Trigonal HgMn3S2Te2 from first principles

This crystal was modelled from HgZn3S2Te2 (P3m1; itself made from ZnTe by substitution) by replacing Zn by Mn.

Method
PBEsol: plane-wave DFT (VASP), gave the structure
PET-OMat-S: machine-learned potential, relaxed for itself

Computing times, on virtual CPUs of a shared server
Method | k-points | One run
PBEsol (VASP) | 10×10×3 | 4 min on 8 CPUs
PET-OMat-S | n/a | under 1 s on 1 CPU
One run is the wall time to compute the 8-atom cell from scratch, at fixed geometry with those k-points, plus any analysis of its bands, orbitals and charges, which differs between methods.

The density of states is a broadened average over interpolated bands, and can be 20% or more from the value at the Fermi level itself. The orbitals' densities at the program's own Fermi level add up to more than the PBEsol density of states. Two such values in three are over 10% too low, and some by half. The formation energy's elemental references include antiferromagnetic fcc Mn and the S8 molecule. The spins were started parallel, and another order may lie lower.

Structure
The crystal is trigonal (P3m1). Its primitive cell in JSON:
{"lattice_angstrom": [[-2.0903, 3.6205, 0.0], [-2.0903, -3.6205, 0.0], [0.0, 0.0, 13.7893]], "species": ["S", "S", "Mn", "Mn", "Mn", "Te", "Te", "Hg"], "fractional": [[0.3333, 0.6667, 0.2018], [0.3333, 0.6667, 0.6902], [0.6667, 0.3333, 0.2371], [0.3333, 0.6667, 0.5192], [0.6667, 0.3333, 0.7253], [0.6667, 0.3333, 0.4367], [0.6667, 0.3333, 0.9207], [0.3333, 0.6667, 0.0188]]}

Properties
Formation energy (eV/atom): PBEsol gives −0.097, PET-OMat-S gives −0.233
Spin moment per atom (μB): PBEsol gives 1.83
Volume per atom (Å³): PBEsol gives 26.09, PET-OMat-S gives 27.79
Bulk modulus (GPa): PET-OMat-S gives 41
Density of states at E_F (states/eV per atom): PBEsol gives 0.38

It has no band gap in PBEsol, and the states at the Fermi level are mainly Mn d.

Stability
At 0 K, PET-OMat-S finds a vibration that is very soft or unstable.